Relaxed structures: W2Mo2Se7Te

One point defect at a time was put into W2Mo2Se7Te: Mo-on-Se antisite (site 1 of 7); F interstitial. The perfect cell has 24 atoms. Its lattice was held, and the atoms relaxed.

A neutral Mo-on-Se antisite (site 1 of 7) in W2Mo2Se7Te (Cm), 24-atom cell, spin-polarized, relaxed in r2SCAN+rVV10:
24
Lattice="1.1836 -3.3333 -5.6432 -1.1836 -3.3333 5.6432 -12.4422 1.6666 -5.5435" pbc="T T T"
Te -10.193 -1.688 -9.112
Mo -8.76 -1.673 -6.812
Se -10.575 -3.336 -6.24
Se -10.562 -0.002 -6.229
Se -7.308 -3.335 -5.559
Se -3.911 -1.664 -5.635
Mo -2.496 -3.37 -4.379
W -9.331 -3.336 -4.055
W -9.304 -0.002 -4.046
Te -11.376 -1.651 -3.467
Se -4.497 -3.329 -2.797
Se -4.497 0 -2.798
Se -7.942 -4.996 -2.737
Se -7.942 -1.676 -2.737
Se -1.266 -3.348 -2.103
W -3.09 -4.998 -1.523
W -3.098 -1.665 -1.454
Mo -9.942 -1.665 -1.168
Se -5.128 -1.664 0.014
Se -8.484 -3.336 0.074
Se -1.859 -4.998 0.666
Mo -1.618 -1.659 0.774
Mo -3.68 -3.292 1.264
Se -2.449 -3.314 3.539

A neutral Mo-on-Se antisite (site 1 of 7) in W2Mo2Se7Te (Cm), 24-atom cell, spin-polarized, relaxed in rVV10:
24
Lattice="1.2017 -3.3866 -5.7322 -1.2017 -3.3866 5.7322 -12.459 1.6933 -5.5946" pbc="T T T"
Te -10.209 -1.714 -9.214
Mo -8.749 -1.699 -6.877
Se -10.596 -3.389 -6.297
Se -10.584 -0.002 -6.287
Se -3.946 -1.692 -5.732
Se -7.27 -3.387 -5.606
Mo -2.498 -3.428 -4.457
W -9.327 -3.389 -4.077
W -9.302 -0.001 -4.068
Te -11.409 -1.677 -3.481
Se -4.539 -3.383 -2.847
Se -4.54 0 -2.847
Se -7.914 -5.076 -2.737
Se -7.914 -1.701 -2.737
Se -1.246 -3.401 -2.141
W -3.106 -5.079 -1.554
W -3.107 -1.692 -1.474
Mo -9.95 -1.691 -1.144
Se -5.186 -1.691 0.006
Se -8.465 -3.389 0.117
Se -1.848 -5.078 0.671
Mo -1.658 -1.689 0.783
Mo -3.7 -3.341 1.275
Se -2.447 -3.369 3.591

A neutral F interstitial in W2Mo2Se7Te (Cm), 24-atom cell, relaxed in r2SCAN+rVV10:
25
Lattice="1.1836 -3.3333 -5.6432 -1.1836 -3.3333 5.6432 -12.4422 1.6666 -5.5435" pbc="T T T"
Te -10.095 -1.679 -9.148
Mo -8.626 -1.683 -6.86
Se -10.354 -3.359 -6.3
Se -10.456 -0.027 -6.29
Se -4.165 -1.693 -5.688
Se -7.184 -3.36 -5.607
Mo -2.75 -3.37 -4.414
W -9.212 -3.36 -4.103
W -9.235 -0.026 -4.085
Te -11.277 -1.707 -3.502
Se -4.742 -3.36 -2.863
Se -4.741 -0.028 -2.862
Se -7.843 -5.029 -2.794
Se -7.844 -1.691 -2.793
Se -1.517 -3.372 -2.19
W -3.338 -5.026 -1.574
W -3.316 -1.694 -1.594
Mo -9.811 -1.704 -1.215
F -0.055 -4.982 -0.176
Se -5.332 -1.696 -0.068
Se -8.388 -3.36 0.057
Se -2.181 -5.028 0.645
Se -2.105 -1.694 0.628
Mo -3.93 -3.352 1.231
Se -2.699 -3.347 3.457

A neutral F interstitial in W2Mo2Se7Te (Cm), 24-atom cell, relaxed in rVV10:
25
Lattice="1.2017 -3.3866 -5.7322 -1.2017 -3.3866 5.7322 -12.459 1.6933 -5.5946" pbc="T T T"
Te -10.122 -1.704 -9.285
Mo -8.625 -1.704 -6.966
Se -10.373 -3.412 -6.398
Se -10.491 -0.027 -6.385
Se -7.162 -3.413 -5.693
Se -4.185 -1.72 -5.744
Mo -2.749 -3.429 -4.449
W -9.22 -3.413 -4.16
W -9.247 -0.026 -4.143
Te -11.323 -1.734 -3.551
Se -4.773 -3.415 -2.877
Se -4.771 -0.029 -2.877
Se -7.828 -5.108 -2.832
Se -7.83 -1.717 -2.83
Se -1.489 -3.429 -2.194
W -3.345 -5.108 -1.57
W -3.318 -1.722 -1.59
Mo -9.828 -1.734 -1.232
F -0.067 -5.06 -0.178
Se -5.369 -1.724 -0.04
Se -8.383 -3.412 0.066
Se -2.179 -5.11 0.692
Se -2.087 -1.721 0.67
Mo -3.946 -3.402 1.284
Se -2.688 -3.401 3.542
